Relaxed structures: Mg3Cd3Se5Te

A uniaxial stress strained Mg3Cd3Se5Te along [0001]. Positive strain is tensile. Indices refer to the conventional cell of the ordered crystal (P3m1). The atoms and the rest of the lattice relaxed, so that the only stress is the imposed one.

Mg3Cd3Se5Te (P3m1), relaxed in HSE06 (our DFT code):
{"group": "P3m1", "cell": {"a": 4.34, "c": 21.098}, "sites": [["Cd", "1b", "1/3", "2/3", 0.9882], ["Cd", "1c", "2/3", "1/3", 0.1783], ["Cd", "1c", "2/3", "1/3", 0.504], ["Mg", "1b", "1/3", "2/3", 0.3392], ["Mg", "1b", "1/3", "2/3", 0.6657], ["Mg", "1c", "2/3", "1/3", 0.8234], ["Se", "1b", "1/3", "2/3", 0.4618], ["Se", "1b", "1/3", "2/3", 0.7879], ["Se", "1c", "2/3", "1/3", 0.3041], ["Se", "1c", "2/3", "1/3", 0.6303], ["Se", "1c", "2/3", "1/3", 0.946], ["Te", "1b", "1/3", "2/3", 0.1227]]}

Mg3Cd3Se5Te (P3m1), relaxed in vdW-DF2 (VASP):
{"group": "P3m1", "cell": {"a": 4.44, "c": 21.855}, "sites": [["Cd", "1b", "1/3", "2/3", 0.9879], ["Cd", "1c", "2/3", "1/3", 0.1796], ["Cd", "1c", "2/3", "1/3", 0.5057], ["Mg", "1b", "1/3", "2/3", 0.34], ["Mg", "1b", "1/3", "2/3", 0.6667], ["Mg", "1c", "2/3", "1/3", 0.8223], ["Se", "1b", "1/3", "2/3", 0.4604], ["Se", "1b", "1/3", "2/3", 0.7869], ["Se", "1c", "2/3", "1/3", 0.3057], ["Se", "1c", "2/3", "1/3", 0.632], ["Se", "1c", "2/3", "1/3", 0.9426], ["Te", "1b", "1/3", "2/3", 0.1219]]}

Mg3Cd3Se5Te (P3m1), -0.8% uniaxial strain along [0001], relaxed in HSE06 (our DFT code):
{"group": "P3m1", "cell": {"a": 4.35, "c": 20.93}, "sites": [["Cd", "1b", "1/3", "2/3", 0.9876], ["Cd", "1c", "2/3", "1/3", 0.1781], ["Cd", "1c", "2/3", "1/3", 0.5037], ["Mg", "1b", "1/3", "2/3", 0.3389], ["Mg", "1b", "1/3", "2/3", 0.6654], ["Mg", "1c", "2/3", "1/3", 0.8229], ["Se", "1b", "1/3", "2/3", 0.4623], ["Se", "1b", "1/3", "2/3", 0.7883], ["Se", "1c", "2/3", "1/3", 0.3047], ["Se", "1c", "2/3", "1/3", 0.6308], ["Se", "1c", "2/3", "1/3", 0.9462], ["Te", "1b", "1/3", "2/3", 0.123]]}

Mg3Cd3Se5Te (P3m1), -0.8% uniaxial strain along [0001], relaxed in PBEsol (our DFT code):
{"group": "P3m1", "cell": {"a": 4.325, "c": 20.751}, "sites": [["Cd", "1b", "1/3", "2/3", 0.9881], ["Cd", "1c", "2/3", "1/3", 0.1779], ["Cd", "1c", "2/3", "1/3", 0.5034], ["Mg", "1b", "1/3", "2/3", 0.3383], ["Mg", "1b", "1/3", "2/3", 0.6647], ["Mg", "1c", "2/3", "1/3", 0.8231], ["Se", "1b", "1/3", "2/3", 0.4625], ["Se", "1b", "1/3", "2/3", 0.7885], ["Se", "1c", "2/3", "1/3", 0.3043], ["Se", "1c", "2/3", "1/3", 0.6304], ["Se", "1c", "2/3", "1/3", 0.9473], ["Te", "1b", "1/3", "2/3", 0.1232]]}

Mg3Cd3Se5Te (P3m1), -0.8% uniaxial strain along [0001], relaxed in r2SCAN (our DFT code):
{"group": "P3m1", "cell": {"a": 4.343, "c": 20.931}, "sites": [["Cd", "1b", "1/3", "2/3", 0.9877], ["Cd", "1c", "2/3", "1/3", 0.1784], ["Cd", "1c", "2/3", "1/3", 0.5038], ["Mg", "1b", "1/3", "2/3", 0.3389], ["Mg", "1b", "1/3", "2/3", 0.6653], ["Mg", "1c", "2/3", "1/3", 0.8228], ["Se", "1b", "1/3", "2/3", 0.4621], ["Se", "1b", "1/3", "2/3", 0.7881], ["Se", "1c", "2/3", "1/3", 0.3049], ["Se", "1c", "2/3", "1/3", 0.6308], ["Se", "1c", "2/3", "1/3", 0.946], ["Te", "1b", "1/3", "2/3", 0.1228]]}

Mg3Cd3Se5Te (P3m1), -0.8% uniaxial strain along [0001], relaxed in vdW-DF2 (VASP):
{"group": "P3m1", "cell": {"a": 4.45, "c": 21.684}, "sites": [["Cd", "1b", "1/3", "2/3", 0.9874], ["Cd", "1c", "2/3", "1/3", 0.1793], ["Cd", "1c", "2/3", "1/3", 0.5054], ["Mg", "1b", "1/3", "2/3", 0.3398], ["Mg", "1b", "1/3", "2/3", 0.6664], ["Mg", "1c", "2/3", "1/3", 0.8219], ["Se", "1b", "1/3", "2/3", 0.4608], ["Se", "1b", "1/3", "2/3", 0.7872], ["Se", "1c", "2/3", "1/3", 0.3061], ["Se", "1c", "2/3", "1/3", 0.6324], ["Se", "1c", "2/3", "1/3", 0.9428], ["Te", "1b", "1/3", "2/3", 0.1221]]}

Mg3Cd3Se5Te (P3m1), -0.8% uniaxial strain along [0001], relaxed in LDA (CP2K):
{"group": "P3m1", "cell": {"a": 4.303, "c": 20.679}, "sites": [["Cd", "1b", "1/3", "2/3", 0.9881], ["Cd", "1c", "2/3", "1/3", 0.1775], ["Cd", "1c", "2/3", "1/3", 0.503], ["Mg", "1b", "1/3", "2/3", 0.3388], ["Mg", "1b", "1/3", "2/3", 0.6649], ["Mg", "1c", "2/3", "1/3", 0.824], ["Se", "1b", "1/3", "2/3", 0.4628], ["Se", "1b", "1/3", "2/3", 0.7886], ["Se", "1c", "2/3", "1/3", 0.3036], ["Se", "1c", "2/3", "1/3", 0.6298], ["Se", "1c", "2/3", "1/3", 0.948], ["Te", "1b", "1/3", "2/3", 0.1228]]}

Mg3Cd3Se5Te (P3m1), -1.6% uniaxial strain along [0001], relaxed in HSE06 (our DFT code):
{"group": "P3m1", "cell": {"a": 4.361, "c": 20.761}, "sites": [["Cd", "1b", "1/3", "2/3", 0.987], ["Cd", "1c", "2/3", "1/3", 0.1779], ["Cd", "1c", "2/3", "1/3", 0.5035], ["Mg", "1b", "1/3", "2/3", 0.3387], ["Mg", "1b", "1/3", "2/3", 0.665], ["Mg", "1c", "2/3", "1/3", 0.8223], ["Se", "1b", "1/3", "2/3", 0.4627], ["Se", "1b", "1/3", "2/3", 0.7886], ["Se", "1c", "2/3", "1/3", 0.3053], ["Se", "1c", "2/3", "1/3", 0.6314], ["Se", "1c", "2/3", "1/3", 0.9463], ["Te", "1b", "1/3", "2/3", 0.1232]]}

Mg3Cd3Se5Te (P3m1), -1.6% uniaxial strain along [0001], relaxed in PBEsol (our DFT code):
{"group": "P3m1", "cell": {"a": 4.336, "c": 20.584}, "sites": [["Cd", "1b", "1/3", "2/3", 0.9874], ["Cd", "1c", "2/3", "1/3", 0.1777], ["Cd", "1c", "2/3", "1/3", 0.5031], ["Mg", "1b", "1/3", "2/3", 0.338], ["Mg", "1b", "1/3", "2/3", 0.6644], ["Mg", "1c", "2/3", "1/3", 0.8224], ["Se", "1b", "1/3", "2/3", 0.463], ["Se", "1b", "1/3", "2/3", 0.7888], ["Se", "1c", "2/3", "1/3", 0.305], ["Se", "1c", "2/3", "1/3", 0.631], ["Se", "1c", "2/3", "1/3", 0.9474], ["Te", "1b", "1/3", "2/3", 0.1234]]}

Mg3Cd3Se5Te (P3m1), -1.6% uniaxial strain along [0001], relaxed in r2SCAN (our DFT code):
{"group": "P3m1", "cell": {"a": 4.354, "c": 20.762}, "sites": [["Cd", "1b", "1/3", "2/3", 0.987], ["Cd", "1c", "2/3", "1/3", 0.1782], ["Cd", "1c", "2/3", "1/3", 0.5035], ["Mg", "1b", "1/3", "2/3", 0.3387], ["Mg", "1b", "1/3", "2/3", 0.6649], ["Mg", "1c", "2/3", "1/3", 0.8223], ["Se", "1b", "1/3", "2/3", 0.4626], ["Se", "1b", "1/3", "2/3", 0.7885], ["Se", "1c", "2/3", "1/3", 0.3055], ["Se", "1c", "2/3", "1/3", 0.6313], ["Se", "1c", "2/3", "1/3", 0.9462], ["Te", "1b", "1/3", "2/3", 0.1231]]}

Mg3Cd3Se5Te (P3m1), -1.6% uniaxial strain along [0001], relaxed in vdW-DF2 (VASP):
{"group": "P3m1", "cell": {"a": 4.46, "c": 21.509}, "sites": [["Cd", "1b", "1/3", "2/3", 0.9869], ["Cd", "1c", "2/3", "1/3", 0.179], ["Cd", "1c", "2/3", "1/3", 0.5051], ["Mg", "1b", "1/3", "2/3", 0.3395], ["Mg", "1b", "1/3", "2/3", 0.6661], ["Mg", "1c", "2/3", "1/3", 0.8215], ["Se", "1b", "1/3", "2/3", 0.4612], ["Se", "1b", "1/3", "2/3", 0.7875], ["Se", "1c", "2/3", "1/3", 0.3066], ["Se", "1c", "2/3", "1/3", 0.6328], ["Se", "1c", "2/3", "1/3", 0.9431], ["Te", "1b", "1/3", "2/3", 0.1224]]}

Mg3Cd3Se5Te (P3m1), -2.4% uniaxial strain along [0001], relaxed in HSE06 (our DFT code):
{"group": "P3m1", "cell": {"a": 4.372, "c": 20.592}, "sites": [["Cd", "1b", "1/3", "2/3", 0.9863], ["Cd", "1c", "2/3", "1/3", 0.1776], ["Cd", "1c", "2/3", "1/3", 0.5032], ["Mg", "1b", "1/3", "2/3", 0.3384], ["Mg", "1b", "1/3", "2/3", 0.6647], ["Mg", "1c", "2/3", "1/3", 0.8216], ["Se", "1b", "1/3", "2/3", 0.4632], ["Se", "1b", "1/3", "2/3", 0.789], ["Se", "1c", "2/3", "1/3", 0.3059], ["Se", "1c", "2/3", "1/3", 0.6319], ["Se", "1c", "2/3", "1/3", 0.9465], ["Te", "1b", "1/3", "2/3", 0.1235]]}

Mg3Cd3Se5Te (P3m1), -2.4% uniaxial strain along [0001], relaxed in PBEsol (our DFT code):
{"group": "P3m1", "cell": {"a": 4.348, "c": 20.417}, "sites": [["Cd", "1b", "1/3", "2/3", 0.9867], ["Cd", "1c", "2/3", "1/3", 0.1775], ["Cd", "1c", "2/3", "1/3", 0.5028], ["Mg", "1b", "1/3", "2/3", 0.3377], ["Mg", "1b", "1/3", "2/3", 0.664], ["Mg", "1c", "2/3", "1/3", 0.8217], ["Se", "1b", "1/3", "2/3", 0.4636], ["Se", "1b", "1/3", "2/3", 0.7892], ["Se", "1c", "2/3", "1/3", 0.3057], ["Se", "1c", "2/3", "1/3", 0.6317], ["Se", "1c", "2/3", "1/3", 0.9475], ["Te", "1b", "1/3", "2/3", 0.1237]]}

Mg3Cd3Se5Te (P3m1), -2.4% uniaxial strain along [0001], relaxed in r2SCAN (our DFT code):
{"group": "P3m1", "cell": {"a": 4.365, "c": 20.593}, "sites": [["Cd", "1b", "1/3", "2/3", 0.9863], ["Cd", "1c", "2/3", "1/3", 0.1779], ["Cd", "1c", "2/3", "1/3", 0.5032], ["Mg", "1b", "1/3", "2/3", 0.3384], ["Mg", "1b", "1/3", "2/3", 0.6646], ["Mg", "1c", "2/3", "1/3", 0.8217], ["Se", "1b", "1/3", "2/3", 0.4631], ["Se", "1b", "1/3", "2/3", 0.7889], ["Se", "1c", "2/3", "1/3", 0.3061], ["Se", "1c", "2/3", "1/3", 0.6319], ["Se", "1c", "2/3", "1/3", 0.9464], ["Te", "1b", "1/3", "2/3", 0.1234]]}

Mg3Cd3Se5Te (P3m1), -2.4% uniaxial strain along [0001], relaxed in vdW-DF2 (VASP):
{"group": "P3m1", "cell": {"a": 4.471, "c": 21.334}, "sites": [["Cd", "1b", "1/3", "2/3", 0.9864], ["Cd", "1c", "2/3", "1/3", 0.1787], ["Cd", "1c", "2/3", "1/3", 0.5048], ["Mg", "1b", "1/3", "2/3", 0.3392], ["Mg", "1b", "1/3", "2/3", 0.6658], ["Mg", "1c", "2/3", "1/3", 0.8211], ["Se", "1b", "1/3", "2/3", 0.4616], ["Se", "1b", "1/3", "2/3", 0.7879], ["Se", "1c", "2/3", "1/3", 0.307], ["Se", "1c", "2/3", "1/3", 0.6332], ["Se", "1c", "2/3", "1/3", 0.9433], ["Te", "1b", "1/3", "2/3", 0.1227]]}

Mg3Cd3Se5Te (P3m1), -2.4% uniaxial strain along [0001], relaxed in LDA (CP2K):
{"group": "P3m1", "cell": {"a": 4.325, "c": 20.345}, "sites": [["Cd", "1b", "1/3", "2/3", 0.9868], ["Cd", "1c", "2/3", "1/3", 0.1769], ["Cd", "1c", "2/3", "1/3", 0.5022], ["Mg", "1b", "1/3", "2/3", 0.3377], ["Mg", "1b", "1/3", "2/3", 0.6643], ["Mg", "1c", "2/3", "1/3", 0.823], ["Se", "1b", "1/3", "2/3", 0.4634], ["Se", "1b", "1/3", "2/3", 0.7895], ["Se", "1c", "2/3", "1/3", 0.3048], ["Se", "1c", "2/3", "1/3", 0.631], ["Se", "1c", "2/3", "1/3", 0.9486], ["Te", "1b", "1/3", "2/3", 0.1234]]}

Mg3Cd3Se5Te (P3m1), -2.4% uniaxial strain along [0001], other dimensions held, relaxed in HSE06 (our DFT code):
{"group": "P3m1", "cell": {"a": 4.34, "c": 20.592}, "sites": [["Cd", "1b", "1/3", "2/3", 0.9866], ["Cd", "1c", "2/3", "1/3", 0.178], ["Cd", "1c", "2/3", "1/3", 0.5035], ["Mg", "1b", "1/3", "2/3", 0.3385], ["Mg", "1b", "1/3", "2/3", 0.6648], ["Mg", "1c", "2/3", "1/3", 0.8217], ["Se", "1b", "1/3", "2/3", 0.4629], ["Se", "1b", "1/3", "2/3", 0.7887], ["Se", "1c", "2/3", "1/3", 0.3058], ["Se", "1c", "2/3", "1/3", 0.6318], ["Se", "1c", "2/3", "1/3", 0.9461], ["Te", "1b", "1/3", "2/3", 0.1232]]}

Mg3Cd3Se5Te (P3m1), -2.4% uniaxial strain along [0001], other dimensions held, relaxed in PBEsol (our DFT code):
{"group": "P3m1", "cell": {"a": 4.314, "c": 20.417}, "sites": [["Cd", "1b", "1/3", "2/3", 0.987], ["Cd", "1c", "2/3", "1/3", 0.1779], ["Cd", "1c", "2/3", "1/3", 0.5032], ["Mg", "1b", "1/3", "2/3", 0.3379], ["Mg", "1b", "1/3", "2/3", 0.6642], ["Mg", "1c", "2/3", "1/3", 0.8218], ["Se", "1b", "1/3", "2/3", 0.4632], ["Se", "1b", "1/3", "2/3", 0.789], ["Se", "1c", "2/3", "1/3", 0.3056], ["Se", "1c", "2/3", "1/3", 0.6315], ["Se", "1c", "2/3", "1/3", 0.9471], ["Te", "1b", "1/3", "2/3", 0.1234]]}

Mg3Cd3Se5Te (P3m1), -2.4% uniaxial strain along [0001], other dimensions held, relaxed in r2SCAN (our DFT code):
{"group": "P3m1", "cell": {"a": 4.333, "c": 20.593}, "sites": [["Cd", "1b", "1/3", "2/3", 0.9867], ["Cd", "1c", "2/3", "1/3", 0.1783], ["Cd", "1c", "2/3", "1/3", 0.5035], ["Mg", "1b", "1/3", "2/3", 0.3385], ["Mg", "1b", "1/3", "2/3", 0.6648], ["Mg", "1c", "2/3", "1/3", 0.8218], ["Se", "1b", "1/3", "2/3", 0.4628], ["Se", "1b", "1/3", "2/3", 0.7886], ["Se", "1c", "2/3", "1/3", 0.306], ["Se", "1c", "2/3", "1/3", 0.6317], ["Se", "1c", "2/3", "1/3", 0.946], ["Te", "1b", "1/3", "2/3", 0.123]]}

Mg3Cd3Se5Te (P3m1), -2.4% uniaxial strain along [0001], other dimensions held, relaxed in vdW-DF2 (VASP):
{"group": "P3m1", "cell": {"a": 4.441, "c": 21.334}, "sites": [["Cd", "1b", "1/3", "2/3", 0.9867], ["Cd", "1c", "2/3", "1/3", 0.1791], ["Cd", "1c", "2/3", "1/3", 0.5051], ["Mg", "1b", "1/3", "2/3", 0.3393], ["Mg", "1b", "1/3", "2/3", 0.6659], ["Mg", "1c", "2/3", "1/3", 0.8212], ["Se", "1b", "1/3", "2/3", 0.4613], ["Se", "1b", "1/3", "2/3", 0.7877], ["Se", "1c", "2/3", "1/3", 0.307], ["Se", "1c", "2/3", "1/3", 0.6331], ["Se", "1c", "2/3", "1/3", 0.943], ["Te", "1b", "1/3", "2/3", 0.1224]]}

Mg3Cd3Se5Te (P3m1), -2.4% uniaxial strain along [0001], other dimensions held, relaxed in LDA (CP2K):
{"group": "P3m1", "cell": {"a": 4.293, "c": 20.345}, "sites": [["Cd", "1b", "1/3", "2/3", 0.9872], ["Cd", "1c", "2/3", "1/3", 0.1777], ["Cd", "1c", "2/3", "1/3", 0.5026], ["Mg", "1b", "1/3", "2/3", 0.3378], ["Mg", "1b", "1/3", "2/3", 0.6642], ["Mg", "1c", "2/3", "1/3", 0.8228], ["Se", "1b", "1/3", "2/3", 0.4631], ["Se", "1b", "1/3", "2/3", 0.789], ["Se", "1c", "2/3", "1/3", 0.305], ["Se", "1c", "2/3", "1/3", 0.6309], ["Se", "1c", "2/3", "1/3", 0.948], ["Te", "1b", "1/3", "2/3", 0.1233]]}
